Relaxed structures: MnFe6Co

Biaxial strain was applied to MnFe6Co in the (001) plane. Positive strain is tensile. The atoms and the rest of the lattice relaxed, so that the only stress is the imposed one.

MnFe6Co (P4/mmm), -0.5% biaxial strain in the (001) plane, spin-polarized, relaxed in PBE:
{"group": "P4/mmm", "cell": {"a": 5.645, "c": 2.843}, "sites": [["Co", "1a", 0, 0, 0], ["Fe", "2f", 0, 0.5, 0], ["Fe", "4k", 0.2512, 0.2512, 0.5], ["Mn", "1c", 0.5, 0.5, 0]]}

MnFe6Co (P4/mmm), -1% biaxial strain in the (001) plane, spin-polarized, relaxed in PBE:
{"group": "P4/mmm", "cell": {"a": 5.616, "c": 2.859}, "sites": [["Co", "1a", 0, 0, 0], ["Fe", "2f", 0, 0.5, 0], ["Fe", "4k", 0.2513, 0.2513, 0.5], ["Mn", "1c", 0.5, 0.5, 0]]}

MnFe6Co (P4/mmm), -1.5% biaxial strain in the (001) plane, spin-polarized, relaxed in PBE:
{"group": "P4/mmm", "cell": {"a": 5.588, "c": 2.876}, "sites": [["Co", "1a", 0, 0, 0], ["Fe", "2f", 0, 0.5, 0], ["Fe", "4k", 0.2513, 0.2513, 0.5], ["Mn", "1c", 0.5, 0.5, 0]]}

MnFe6Co (P4/mmm), -1.5% biaxial strain in the (001) plane, other dimensions held, spin-polarized, relaxed in PBE:
{"group": "P4/mmm", "cell": {"a": 5.588, "c": 2.827}, "sites": [["Co", "1a", 0, 0, 0], ["Fe", "2f", 0, 0.5, 0], ["Fe", "4k", 0.2512, 0.2512, 0.5], ["Mn", "1c", 0.5, 0.5, 0]]}
